Relaxed structures: TiO2

Films of TiO2 with (110) faces were cut to different thicknesses. Each has the bulk's composition, and bare surfaces. The in-plane lattice was held at the bulk's, and all atoms relaxed.

The (110) surface of TiO2 (I41/amd), 4.0 Å film, relaxed in PBEsol (VASP):
9
Lattice="5.4757 0.0038 0 -2.6034 4.6581 0 0 0 15.6722" pbc="T T F"
O 4.264 0.995 6.435
O -1.391 3.667 6.435
Ti 2.738 0.002 6.667
O 2.265 1.266 7.836
Ti -1.302 2.329 7.836
O 0.608 3.396 7.836
Ti 1.436 2.331 9.006
O -0.209 1.552 9.237
O 3.082 3.11 9.237

The (110) surface of TiO2 (I41/amd), 5.3 Å film, relaxed in PBEsol (VASP):
12
Lattice="5.4757 0.0038 0 -2.6034 4.6581 0 0 0 17.0083" pbc="T T F"
O 4.213 0.945 6.323
O -1.34 3.717 6.323
Ti 2.738 0.002 6.887
Ti -1.302 2.329 7.53
O 2.378 1.377 7.967
O 0.494 3.285 7.967
O -0.36 1.375 9.041
O 3.232 3.287 9.041
Ti 1.436 2.331 9.479
Ti 0 0 10.122
O 1.475 0.943 10.686
O 1.397 3.719 10.686

The (110) surface of TiO2 (I41/amd), 6.7 Å film, relaxed in PBEsol (VASP):
15
Lattice="5.4757 0.0038 0 -2.6034 4.6581 0 0 0 18.3444" pbc="T T F"
O 4.269 0.969 6.382
O -1.397 3.693 6.382
Ti 2.738 0.002 6.741
Ti -1.302 2.329 7.674
O 2.355 1.362 7.83
O 0.518 3.3 7.83
O -0.271 1.377 9.172
Ti 1.436 2.331 9.172
O 3.144 3.285 9.172
O 1.78 1.041 10.514
O 1.092 3.621 10.514
Ti 0 0 10.671
Ti 2.738 0.002 11.603
O 4.364 0.8 11.962
O -1.492 3.862 11.962
